Hexagonal WRuN2 from first principles

This crystal was modelled from WMoN2 (P63/mmc; itself made from MoN by substitution) by replacing Mo by Ru.

How was it computed?
We optimised the atoms and lattice with plane-wave PBE in Quantum ESPRESSO, keeping the symmetry. For comparison we relaxed it with the machine-learned potential PET-MAD-S 1.6.

Computing times, on virtual CPUs of a shared server
Method | k-points | One run
PBE (Quantum ESPRESSO) | 16×16×4 | 1.7 min on 4 CPUs
r2SCAN (VASP) | 16×16×4 | not given
PET-MAD-S 1.6 | n/a | under 1 s on 1 CPU
One run is the wall time to compute the 8-atom cell from scratch, at fixed geometry with those k-points, plus any analysis of its bands, orbitals and charges, which differs between methods.

The density of states is a broadened average over interpolated bands, and can be 20% or more from the value at the Fermi level itself.

Where are the atoms?
The crystal is hexagonal (P63/mmc). Its primitive cell in extended XYZ format, in Å:
8
Lattice="2.8892 0 0 -1.4446 2.5022 0 0 0 11.2623" pbc="T T T"
N 0 1.668 4.126
N 1.445 0.834 7.137
N 1.445 0.834 9.757
N 0 1.668 1.506
Ru 0 0 5.631
Ru 0 0 0
W 0 0 2.816
W 0 0 8.447

What is known of its stability?
At 0 K, PET-MAD-S 1.6 finds no imaginary vibration in a supercell of 32 atoms. In PBE it is unstable against its elements.

What does the calculation predict?
Property | PBE | PET-MAD-S 1.6
Formation energy (eV/atom) | 0.133 | 0.026
Volume per atom (Å³) | 10.18 | 9.96
Bulk modulus (GPa) | n/a | 308
Density of states at E_F (states/eV per atom) | 0.75 | n/a

It has no band gap in PBE, and the states at the Fermi level are mainly Ru d.